Relaxed structures: Pb4S3Se

One point defect at a time was put into Pb4S3Se: S vacancy (site 1 of 2); Se-on-S antisite (site 1 of 2); Se vacancy. The perfect cell has 32 atoms. Its lattice was held, and the atoms relaxed.

Pb4S3Se (Pmm2), relaxed in rVV10:
{"group": "Pmm2", "cell": {"a": 4.296, "b": 8.596, "c": 6.105}, "sites": [["Pb", "1a", 0, 0, 0.2502], ["Pb", "1b", 0, 0.5, 0.2497], ["Pb", "2h", 0.5, 0.2578, 0.7488], ["S", "1b", 0, 0.5, 0.7499], ["S", "2h", 0.5, 0.2514, 0.2509], ["Se", "1a", 0, 0, 0.7507]]}

A neutral S vacancy (site 1 of 2) in Pb4S3Se (Pmm2), 32-atom cell, relaxed in rVV10:
31
Lattice="-6.0259 8.591 -0.9772 -6.0259 -8.591 -0.9772 4.6499 0 9.4619" pbc="T T T"
S -7.701 -2.145 -0.166
Pb -4.702 -6.445 0.238
Pb -5.008 2.146 0.157
Pb -4.65 -2.157 0.254
Pb -4.65 6.45 0.254
S -1.675 -2.154 0.811
S -1.516 2.146 0.825
Pb -8.03 -0.051 1.98
Se -5.029 -4.29 2.446
Se -5.031 0.015 2.425
Se -5.031 4.278 2.425
Pb -2.015 0 2.923
Pb -2.015 4.292 2.923
Pb -2.004 -4.248 2.957
Se 0.997 -0.009 3.424
Pb -5.403 -2.137 4.623
Pb -5.374 2.146 4.627
S -2.36 -2.183 5.029
S -2.36 6.475 5.029
S -2.367 -6.445 5.081
S -2.367 2.146 5.091
Pb 0.623 -2.161 5.6
Pb 0.683 2.146 5.593
S -5.733 -0.001 6.681
Pb -2.702 -4.313 7.193
Pb -2.67 0.099 7.24
Pb -2.67 4.194 7.24
S 0.293 -4.298 7.658
S 0.274 0.009 7.661
S 0.274 4.283 7.661
Pb 3.324 0.014 8.17

A neutral Se-on-S antisite (site 1 of 2) in Pb4S3Se (Pmm2), 32-atom cell, relaxed in rVV10:
32
Lattice="-6.0259 8.591 -0.9772 -6.0259 -8.591 -0.9772 4.6499 0 9.4619" pbc="T T T"
S -7.702 -2.154 -0.172
Se -7.703 2.148 -0.164
Pb -4.729 -6.443 0.251
Pb -4.682 -2.148 0.261
Pb -4.632 2.148 0.267
Pb -4.682 6.443 0.261
S -1.676 -2.141 0.805
S -1.676 2.148 0.805
Pb -8.055 -0.036 1.996
Se -5.036 -4.295 2.45
Se -5.032 -0.001 2.45
Se -5.032 4.296 2.45
Pb -2.023 0.001 2.937
Pb -2.023 4.295 2.937
Pb -2.029 -4.259 2.973
Se 0.989 -0.001 3.427
Pb -5.389 -2.148 4.635
Pb -5.391 2.148 4.635
S -2.368 -6.443 5.077
S -2.369 -2.146 5.071
S -2.367 2.148 5.065
S -2.369 6.442 5.071
Pb 0.637 -2.148 5.612
Pb 0.635 2.148 5.612
S -5.729 -0.003 6.687
Pb -2.704 -0.031 7.149
Pb -2.704 4.327 7.149
Pb -2.709 -4.295 7.18
S 0.297 -4.292 7.664
S 0.305 -0.004 7.665
S 0.305 4.299 7.665
Pb 3.317 0 8.157

A neutral Se vacancy in Pb4S3Se (Pmm2), 32-atom cell, relaxed in rVV10:
31
Lattice="-6.0259 8.591 -0.9772 -6.0259 -8.591 -0.9772 4.6499 0 9.4619" pbc="T T T"
S -7.713 -2.152 -0.178
S -7.73 2.128 -0.159
Pb -4.685 -2.153 0.251
Pb -4.684 2.149 0.257
Pb -4.688 6.476 0.273
Pb -4.714 -6.604 0.448
S -1.68 -2.15 0.802
S -1.673 2.132 0.826
Pb -8.151 0.048 1.945
Se -5.042 -4.327 2.448
Se -5.039 0.004 2.449
Se -5.042 4.301 2.449
Pb -2.022 -4.261 2.94
Pb -2.035 4.326 2.935
Pb -1.939 0.047 2.953
Pb -5.397 -2.153 4.647
Pb -5.395 2.149 4.641
S -2.39 -6.462 5.047
S -2.373 -2.152 5.072
S -2.359 2.131 5.054
S -2.381 6.441 5.074
Pb 0.663 1.988 5.427
Pb 0.633 -2.115 5.602
S -5.73 -0.001 6.691
Pb -2.717 -4.281 7.181
Pb -2.716 0.013 7.182
Pb -2.717 4.31 7.18
S 0.306 -4.225 7.602
S 0.295 0 7.668
S 0.285 4.367 7.734
Pb 3.31 0.011 8.156
